VGaGe (P3112)

VGaGe was built from VSi2 (P6422) by replacing 50% of the Si by Ge in an ordered pattern, then replacing Si by Ga.

VASP relaxed the cell in PBEsol, with PBE PAW potentials (V_sv, Ga_d, Ge_d), a 500 eV cutoff, Gaussian smearing of 0.1 eV. A copy was also relaxed with the machine-learned potential PET-OMat-S.

Computing times, on virtual CPUs of a shared AMD EPYC server
Method | k-points | One run
PBEsol (VASP) | 8×8×5 | not given
r2SCAN (GPAW) | 8×8×5 | 3.5 min on 6 CPUs
MS1 (VASP) | 8×8×5 | not given
PET-OMat-S | n/a | under 1 s on 1 CPU
One run is the wall time to compute the 9-atom cell from scratch, at fixed geometry with those k-points, plus any analysis of its bands, orbitals and charges, which differs between methods.

The density of states is a broadened average over interpolated bands, and can be 20% or more from the value at the Fermi level itself.

{"space_group": "P3112 (No. 151)", "abc_angstrom": [4.767, 4.767, 6.551], "angles": [90, 90, 120], "sites": [["Ga", "3a", 0.6481, 0.8241, 0], ["Ge", "3a", 0.3246, 0.1623, 0], ["V", "3a", 0.9731, 0.4865, 0]]}

Property | Method and value
Formation energy (eV/atom) | PBEsol gives −0.217, PET-OMat-S gives −0.148
Volume per atom (Å³) | PBEsol gives 14.32, PET-OMat-S gives 14.97
Bulk modulus (GPa) | PET-OMat-S gives 126
Density of states at E_F (states/eV per atom) | PBEsol gives 0.59

It has no band gap in PBEsol, and the states at the Fermi level are mainly V d.

At 0 K, PET-OMat-S finds no imaginary vibration in a supercell of 72 atoms.